Relaxed structures: Lu2TaNbO8

One point defect at a time was put into Lu2TaNbO8: Lu vacancy (site 2 of 2); Nb-on-Lu antisite (site 2 of 2). The perfect cell has 24 atoms. Its lattice was held, and the atoms relaxed.

A neutral Lu vacancy (site 2 of 2) in Lu2TaNbO8 (P2), 24-atom cell, spin-polarized, relaxed in r2SCAN (VASP):
23
Lattice="4.5389 0 5.2154 -5.0644 5.3881 0.0108 -5.0644 -5.3881 0.0108" pbc="T T T"
Lu -5.064 4.118 0.011
Nb -7.627 1.521 0.125
O -1.261 0.457 0.75
O -6.512 0.39 0.983
O -3.738 2.404 1.218
O -3.79 -3.096 1.397
O -1.376 -2.359 1.381
O -1.578 2.97 1.419
O 1 -0.408 1.788
O -3.744 -0.258 1.905
Ta -2.795 -1.756 2.619
Lu -5.267 1.262 2.609
Lu -0.323 1.262 2.628
Ta -2.795 3.909 2.619
O -1.846 -0.258 3.332
O -6.59 -0.408 3.449
O -1.8 -3.096 3.84
O -4.012 2.97 3.818
O -4.213 -2.359 3.856
O -1.852 2.404 4.019
O 0.922 0.39 4.254
O -4.328 0.457 4.487
Nb 2.037 1.521 5.112

A neutral Lu vacancy (site 2 of 2) in Lu2TaNbO8 (P2), 24-atom cell, spin-polarized, relaxed in PBE (VASP):
23
Lattice="4.5666 0 5.2389 -5.0987 5.4872 0.0138 -5.0987 -5.4872 0.0138" pbc="T T T"
Lu -5.099 4.198 0.014
Nb -7.679 1.589 0.112
O -1.273 0.472 0.736
O -6.549 0.457 0.966
O -3.84 2.43 1.2
O -3.81 -3.151 1.413
O -1.411 -2.373 1.371
O -1.6 2.975 1.446
O 1.024 -0.445 1.814
O -3.793 -0.275 1.94
Ta -2.815 -1.776 2.633
Lu -5.312 1.283 2.632
Lu -0.319 1.283 2.634
Ta -2.815 3.911 2.633
O -1.838 -0.275 3.327
O -6.655 -0.445 3.452
O -4.031 2.975 3.82
O -1.821 -3.151 3.853
O -4.22 -2.373 3.895
O -1.79 2.43 4.067
O 0.918 0.457 4.3
O -4.358 0.472 4.53
Nb 2.048 1.589 5.155

A neutral Nb-on-Lu antisite (site 2 of 2) in Lu2TaNbO8 (P2), 24-atom cell, spin-polarized, relaxed in r2SCAN (VASP):
24
Lattice="4.5389 0 5.2154 -5.0644 5.3881 0.0108 -5.0644 -5.3881 0.0108" pbc="T T T"
Nb -5.064 -1.161 0.011
Nb -7.619 1.604 0.018
Lu -5.064 4.114 0.011
O -6.377 0.406 0.776
O -1.342 0.419 0.833
O -3.827 -3.034 1.314
O -6.504 -2.335 1.328
O -3.827 2.354 1.289
O -1.454 -2.357 1.364
O -4.007 -0.439 1.758
O 1.086 -0.422 1.802
Ta -2.795 -1.628 2.619
Lu -5.34 1.269 2.614
Lu -0.25 1.269 2.623
Ta -2.795 3.746 2.619
O -6.676 -0.422 3.435
O -1.583 -0.439 3.479
O -1.763 -3.034 3.923
O -4.136 -2.357 3.873
O 0.914 -2.335 3.909
O -1.763 2.354 3.948
O -4.248 0.419 4.404
O 0.787 0.406 4.461
Nb 2.029 1.604 5.219

A neutral Nb-on-Lu antisite (site 2 of 2) in Lu2TaNbO8 (P2), 24-atom cell, spin-polarized, relaxed in PBE (VASP):
24
Lattice="4.5666 0 5.2389 -5.0987 5.4872 0.0138 -5.0987 -5.4872 0.0138" pbc="T T T"
Nb -5.099 -1.05 0.014
Nb -2.509 1.691 0.019
Lu -5.099 4.251 0.014
O -6.396 0.466 0.716
O -1.319 0.498 0.829
O -6.57 -2.255 1.191
O -1.477 -2.348 1.28
O -3.813 2.333 1.414
O -3.793 -3.207 1.456
O -4.071 -0.535 1.779
O 1.06 -0.494 1.848
Ta -2.815 -1.735 2.633
Lu -5.396 1.232 2.603
Ta -2.815 3.772 2.633
Lu -0.234 1.232 2.664
O -6.691 -0.494 3.418
O -1.56 -0.535 3.487
O -1.838 -3.207 3.81
O -1.817 2.333 3.853
O -4.154 -2.348 3.986
O 0.939 -2.255 4.075
O -4.312 0.498 4.437
O 0.765 0.466 4.551
Nb -3.122 1.691 5.248
